Relaxed structures: CaLaCuSSe2

In CaLaCuSSe2, one Ca atom in 6 was replaced by Sc or Bi. All runs used one cell of 36 atoms, in which the atoms and the lattice relaxed.

CaLaCuSSe2 (Cmcm), relaxed in r2SCAN+D3(BJ):
{"group": "Cmcm", "cell": {"a": 4.03, "b": 12.826, "c": 10.899}, "sites": [["Ca", "4c", 0, 0.2582, 0.25], ["Cu", "4c", 0, 0.4765, 0.75], ["La", "4a", 0, 0, 0], ["S", "4c", 0, 0.079, 0.75], ["Se", "8f", 0, 0.3479, 0.5842]]}

CaLaCuSSe2 (Cmcm), relaxed in HSE06:
{"group": "Cmcm", "cell": {"a": 4.073, "b": 13.0, "c": 10.915}, "sites": [["Ca", "4c", 0, 0.2566, 0.25], ["Cu", "4c", 0, 0.4782, 0.75], ["La", "4a", 0, 0, 0], ["S", "4c", 0, 0.0814, 0.75], ["Se", "8f", 0, 0.3504, 0.5829]]}

Sc substituting for Ca in CaLaCuSSe2 (Cmcm), 1 in 6, relaxed in r2SCAN:
{"group": "Amm2", "cell": {"a": 11.003, "b": 12.003, "c": 12.875}, "sites": [["Ca", "2b", 0.5, 0, 0.0763], ["Ca", "4d", 0, 0.1673, 0.0915], ["Ca", "4e", 0.5, 0.1654, 0.5783], ["Cu", "2a", 0, 0, 0.8573], ["Cu", "2b", 0.5, 0, 0.8116], ["Cu", "4d", 0, 0.1653, 0.3536], ["Cu", "4e", 0.5, 0.1669, 0.3093], ["La", "4c", 0.2509, 0, 0.331], ["La", "8f", 0.2495, 0.1675, 0.8358], ["S", "2a", 0, 0, 0.2527], ["S", "2b", 0.5, 0, 0.4116], ["S", "4d", 0, 0.161, 0.7505], ["S", "4e", 0.5, 0.1677, 0.9127], ["Sc", "2a", 0, 0, 0.5751], ["Se", "4c", 0.1641, 0, 0.9867], ["Se", "4c", 0.3344, 0, 0.6844], ["Se", "8f", 0.1577, 0.1598, 0.4883], ["Se", "8f", 0.3351, 0.168, 0.1808]]}

Sc substituting for Ca in CaLaCuSSe2 (Cmcm), 1 in 6, relaxed in PBEsol:
{"group": "Amm2", "cell": {"a": 10.817, "b": 11.837, "c": 12.672}, "sites": [["Ca", "2b", 0.5, 0, 0.0745], ["Ca", "4d", 0, 0.1672, 0.0932], ["Ca", "4e", 0.5, 0.1652, 0.5761], ["Cu", "2a", 0, 0, 0.8586], ["Cu", "2b", 0.5, 0, 0.8101], ["Cu", "4d", 0, 0.1659, 0.3544], ["Cu", "4e", 0.5, 0.1668, 0.3079], ["La", "4c", 0.2507, 0, 0.3309], ["La", "8f", 0.2496, 0.1677, 0.8362], ["S", "2a", 0, 0, 0.254], ["S", "2b", 0.5, 0, 0.4098], ["S", "4d", 0, 0.1605, 0.7516], ["S", "4e", 0.5, 0.1676, 0.9109], ["Sc", "2a", 0, 0, 0.581], ["Se", "4c", 0.1651, 0, 0.9896], ["Se", "4c", 0.3327, 0, 0.6814], ["Se", "8f", 0.1583, 0.1597, 0.491], ["Se", "8f", 0.3338, 0.1681, 0.1778]]}

Sc substituting for Ca in CaLaCuSSe2 (Cmcm), 1 in 6, relaxed in r2SCAN+D3(BJ):
{"group": "Amm2", "cell": {"a": 10.92, "b": 11.927, "c": 12.76}, "sites": [["Ca", "2b", 0.5, 0, 0.0756], ["Ca", "4d", 0, 0.1672, 0.0922], ["Ca", "4e", 0.5, 0.1653, 0.5773], ["Cu", "2a", 0, 0, 0.8586], ["Cu", "2b", 0.5, 0, 0.8103], ["Cu", "4d", 0, 0.1654, 0.3546], ["Cu", "4e", 0.5, 0.1668, 0.308], ["La", "4c", 0.2508, 0, 0.331], ["La", "8f", 0.2495, 0.1676, 0.836], ["S", "2a", 0, 0, 0.253], ["S", "2b", 0.5, 0, 0.4111], ["S", "4d", 0, 0.1603, 0.7504], ["S", "4e", 0.5, 0.1677, 0.9122], ["Sc", "2a", 0, 0, 0.5788], ["Se", "4c", 0.1649, 0, 0.9884], ["Se", "4c", 0.3334, 0, 0.6825], ["Se", "8f", 0.1584, 0.1599, 0.4899], ["Se", "8f", 0.3342, 0.1681, 0.179]]}

Sc substituting for Ca in CaLaCuSSe2 (Cmcm), 1 in 6, relaxed in HSE06:
{"group": "Amm2", "cell": {"a": 10.932, "b": 12.046, "c": 12.925}, "sites": [["Ca", "2b", 0.5, 0, 0.0776], ["Ca", "4d", 0, 0.1675, 0.0907], ["Ca", "4e", 0.5, 0.1653, 0.5796], ["Cu", "2a", 0, 0, 0.8572], ["Cu", "2b", 0.5, 0, 0.8121], ["Cu", "4d", 0, 0.1654, 0.3518], ["Cu", "4e", 0.5, 0.1669, 0.31], ["La", "4c", 0.2504, 0, 0.3312], ["La", "8f", 0.2491, 0.1675, 0.8362], ["S", "2a", 0, 0, 0.2502], ["S", "2b", 0.5, 0, 0.4139], ["S", "4d", 0, 0.1597, 0.7475], ["S", "4e", 0.5, 0.1678, 0.915], ["Sc", "2a", 0, 0, 0.5747], ["Se", "4c", 0.1661, 0, 0.9863], ["Se", "4c", 0.332, 0, 0.6851], ["Se", "8f", 0.1587, 0.1594, 0.4873], ["Se", "8f", 0.3329, 0.1683, 0.1816]]}

Bi substituting for Ca in CaLaCuSSe2 (Cmcm), 1 in 6, relaxed in r2SCAN:
{"group": "Amm2", "cell": {"a": 10.952, "b": 12.233, "c": 13.011}, "sites": [["Bi", "2a", 0, 0, 0.5474], ["Ca", "2b", 0.5, 0, 0.0751], ["Ca", "4d", 0, 0.1643, 0.0932], ["Ca", "4e", 0.5, 0.1681, 0.5764], ["Cu", "2a", 0, 0, 0.8541], ["Cu", "2b", 0.5, 0, 0.8116], ["Cu", "4d", 0, 0.1673, 0.362], ["Cu", "4e", 0.5, 0.1661, 0.3133], ["La", "4c", 0.2497, 0, 0.3354], ["La", "8f", 0.2491, 0.1651, 0.83], ["S", "2a", 0, 0, 0.2546], ["S", "2b", 0.5, 0, 0.4146], ["S", "4d", 0, 0.1742, 0.7583], ["S", "4e", 0.5, 0.1667, 0.9129], ["Se", "4c", 0.1652, 0, 0.9819], ["Se", "4c", 0.3368, 0, 0.6831], ["Se", "8f", 0.1722, 0.1723, 0.4873], ["Se", "8f", 0.3352, 0.1645, 0.1851]]}

Bi substituting for Ca in CaLaCuSSe2 (Cmcm), 1 in 6, relaxed in PBEsol:
{"group": "Amm2", "cell": {"a": 10.788, "b": 12.013, "c": 12.787}, "sites": [["Bi", "2a", 0, 0, 0.5609], ["Ca", "2b", 0.5, 0, 0.0734], ["Ca", "4d", 0, 0.164, 0.0945], ["Ca", "4e", 0.5, 0.1678, 0.5749], ["Cu", "2a", 0, 0, 0.8568], ["Cu", "2b", 0.5, 0, 0.8096], ["Cu", "4d", 0, 0.1668, 0.3604], ["Cu", "4e", 0.5, 0.1664, 0.3115], ["La", "4c", 0.2508, 0, 0.3342], ["La", "8f", 0.2498, 0.1652, 0.8311], ["S", "2a", 0, 0, 0.2586], ["S", "2b", 0.5, 0, 0.4124], ["S", "4d", 0, 0.1696, 0.7584], ["S", "4e", 0.5, 0.1665, 0.9108], ["Se", "4c", 0.1662, 0, 0.9864], ["Se", "4c", 0.3347, 0, 0.6798], ["Se", "8f", 0.1701, 0.1711, 0.4893], ["Se", "8f", 0.3344, 0.1654, 0.1812]]}

Bi substituting for Ca in CaLaCuSSe2 (Cmcm), 1 in 6, relaxed in r2SCAN+D3(BJ):
{"group": "Amm2", "cell": {"a": 10.872, "b": 12.156, "c": 12.878}, "sites": [["Bi", "2a", 0, 0, 0.5513], ["Ca", "2b", 0.5, 0, 0.0744], ["Ca", "4d", 0, 0.164, 0.0937], ["Ca", "4e", 0.5, 0.1684, 0.5757], ["Cu", "2a", 0, 0, 0.8547], ["Cu", "2b", 0.5, 0, 0.8105], ["Cu", "4d", 0, 0.1676, 0.3625], ["Cu", "4e", 0.5, 0.1659, 0.3124], ["La", "4c", 0.2495, 0, 0.3359], ["La", "8f", 0.2492, 0.1651, 0.83], ["S", "2a", 0, 0, 0.2552], ["S", "2b", 0.5, 0, 0.4146], ["S", "4d", 0, 0.1733, 0.7576], ["S", "4e", 0.5, 0.1666, 0.9125], ["Se", "4c", 0.166, 0, 0.9836], ["Se", "4c", 0.3359, 0, 0.6811], ["Se", "8f", 0.1727, 0.1727, 0.4889], ["Se", "8f", 0.3345, 0.1642, 0.1834]]}
